AgAuIn2Se4 (I-4)

AgAuIn2Se4 was modelled from AgAuGa2Se4 (I-4) by replacing Ga by In.

Method
We optimised the atoms and lattice with plane-wave r2SCAN in our DFT code, keeping the symmetry. For comparison we relaxed it with the hybrid HSE06 (our DFT code), PBEsol (our DFT code) and the machine-learned potential PET-OMat-S.

Computing times, on virtual CPUs of a shared AMD EPYC server
Method | k-points | One run
r2SCAN (our DFT code) | 6×6×6 | 2.4 min on 1 CPU
r2SCAN (GPAW) | 6×6×6 | not given
PBEsol (our DFT code) | 6×6×6 | 69 s on 1 CPU
r2SCAN+D3(BJ) (our DFT code) | 6×6×6 | 82 s on 1 CPU
SCAN+rVV10 (VASP) | 6×6×6 | not given
HISS (our DFT code) | 3×3×3 | 2 min on 1 CPU
HSE06 (our DFT code) | 3×3×3 | 2.1 min on 1 CPU
PET-OMat-S | n/a | under 1 s on 1 CPU
One run is the wall time to compute the 8-atom cell from scratch, at fixed geometry with those k-points, plus any analysis of its bands, orbitals and charges, which differs between methods. Semilocal runs correct the energies, forces and stresses of HISS (our DFT code) and HSE06 (our DFT code) for a coarse k-mesh, and a single run's time leaves them out.

A machine-learned potential finds that this structure, once disturbed, distorts and gains at least 11 meV per atom. The HSE06 k-mesh is coarse, which can put its gap about 0.1 eV off.

Structure
The crystal is tetragonal, I-4 (No. 82), with a = 6.108 Å, c = 11.945 Å. Its sites are In 2b (0, 0, 1/2), 2c (0, 1/2, 1/4); Se 8g (0.248, 0.248, 0.3740); Ag 2a (0, 0, 0); Au 2d (1/2, 0, 1/4). In has 4 Se at 2.62 Å; Ag has 4 Se at 2.65 Å; Au has 4 Se at 2.62 Å.

Properties
Band gap (eV): r2SCAN gives 0.00, HSE06 gives 0.41, PBEsol gives 0.00
Formation energy (eV/atom): r2SCAN gives −0.455, HSE06 gives −0.471, PBEsol gives −0.310, PET-OMat-S gives −0.368
Volume per atom (Å³): r2SCAN gives 27.85, HSE06 gives 27.93, PBEsol gives 27.18, PET-OMat-S gives 28.79
Harmonic-mean electron mass (m_e): HSE06 gives 0.050
Harmonic-mean hole mass (m_e): HSE06 gives 0.13
Highest TO phonon at Γ (cm⁻¹): PBEsol gives 202, PET-OMat-S gives 190

It has no band gap in r2SCAN. The hybrid HISS in our DFT code disagrees on the band gap, giving 0.84 eV.

Stability
At 0 K, PBEsol finds a vibration that is very soft or unstable.